Relaxed structures: Ga4Se3S

Shear strain was applied to Ga4Se3S between [11-20] and [0001]. The strain is the decrease of the right angle between them, in hundredths of a radian. Only the atoms relaxed in the strained cells.

Ga4Se3S (P3m1), +1.8% shear strain between [11-20] and [0001], relaxed in PBE+D3(BJ) (GPAW):
8
Lattice="1.8685 0.0168 3.2363 1.8685 0.0168 -3.2363 0.1414 15.7306 0" pbc="T T T"
Ga 1.864 1.324 -1.082
Ga 2.016 14.601 -1.082
S 3.725 2.377 -0.003
Ga 0.072 6.601 0.003
Ga 3.804 9.083 0.003
Se 0.157 13.383 -0.003
Se 1.95 5.416 1.082
Se 1.925 10.273 1.082

Ga4Se3S (P3m1), +3.6% shear strain between [11-20] and [0001], relaxed in PBE+D3(BJ) (GPAW):
8
Lattice="1.8685 0.0337 3.2363 1.8685 0.0337 -3.2363 0.2827 15.7306 0" pbc="T T T"
Ga 1.859 1.34 -1.097
Ga 2.166 14.618 -1.098
S 3.713 2.409 -0.018
Ga 0.144 6.601 0.018
Ga 3.869 9.116 0.018
Se 0.315 13.384 -0.019
Se 2.032 5.434 1.097
Se 1.981 10.288 1.098

Ga4Se3S (P3m1), +5.4% shear strain between [11-20] and [0001], relaxed in PBE+D3(BJ) (GPAW):
8
Lattice="1.8685 0.0505 3.2363 1.8685 0.0505 -3.2363 0.4241 15.7306 0" pbc="T T T"
Ga 1.853 1.356 -1.142
Ga 2.319 14.636 -1.143
S 3.698 2.441 -0.063
Se 0.478 13.387 -0.064
Ga 0.218 6.602 0.063
Ga 3.93 9.149 0.064
Se 2.118 5.453 1.142
Se 2.031 10.303 1.143
